Trigonal BaTi4S8 from first principles

The starting structure is a calculated one from the Alexandria database (agm006043801).

How was it computed?
Structure relaxed by r2SCAN in our DFT code. Relaxed separately: PBEsol (our DFT code), the hybrid HSE12s (our DFT code) and the hybrid HSE06 (our DFT code).

Computing times, on virtual CPUs of a shared AMD EPYC server
Method | k-points | One run
r2SCAN (our DFT code) | 5×5×5 | 45 s on 1 CPU
r2SCAN (VASP) | 5×5×5 | not given
PBEsol (our DFT code) | 5×5×5 | 23 s on 1 CPU
v2-sregTM (VASP) | 5×5×5 | not given
r2SCAN+D3(BJ)-ATM (our DFT code) | 5×5×5 | 34 s on 1 CPU
HSE12s (our DFT code) | 5×5×5 | 45 s on 6 CPUs
HSE06 (our DFT code) | 5×5×5 | 58 s on 6 CPUs
One run is the wall time to compute the 13-atom cell from scratch, at fixed geometry with those k-points, plus any analysis of its bands, orbitals and charges, which differs between methods.

The formation energy's elemental references include the S8 molecule. HSE12s tends to make a metal's bands too wide and its moments too large, so a GGA is often nearer to measurement. HSE06 tends to make a metal's bands too wide and its moments too large, so a GGA is often nearer to measurement. HSE12s is a refit of the screened hybrid HSE06, with more exact exchange of half the range. The density of states is a broadened average over interpolated bands, and can be 20% or more from the value at the Fermi level itself. The k-mesh alone can make changes of about 3% in the density of states, so its trend here is hardly resolved.

What does the calculation predict?
Property | r2SCAN | PBEsol | HSE12s | HSE06
Formation energy (eV/atom) | −1.768 | −1.602 | n/a | −1.689
Bulk modulus (GPa) | n/a | 46 | 46 | 45
Density of states within 0.4 eV of E_F (states/eV per atom) | 0.54 | 0.48 | 0.39 | 0.38
Shear modulus (GPa) | n/a | 29 | 29 | 28

The machine-learned potential PET-MAD-S 1.6 has no result, as its relaxation didn't settle in 90 steps.

What is known of its stability?
At 0 K, PBEsol finds no imaginary vibration at the zone centre.

Where are the atoms?
The crystal is trigonal (R-3m). Its primitive cell in POSCAR format:
BaTi4S8
1.0
-6.8863 0 0
-3.4432 -5.9637 0
3.4432 1.9879 7.6173
S Ti Ba
8 4 1
Direct
0.2283 0.2283 0.6849
0.7717 0.7717 0.3151
0.2323 0.7274 0.6872
0.7677 0.2726 0.3128
0.7274 0.2323 0.6872
0.2726 0.7677 0.3128
0.7274 0.7274 0.6872
0.2726 0.2726 0.3128
0.5 0.5 0.5
0 0.5 0.5
0 0 0.5
0.5 0 0.5
0 0 0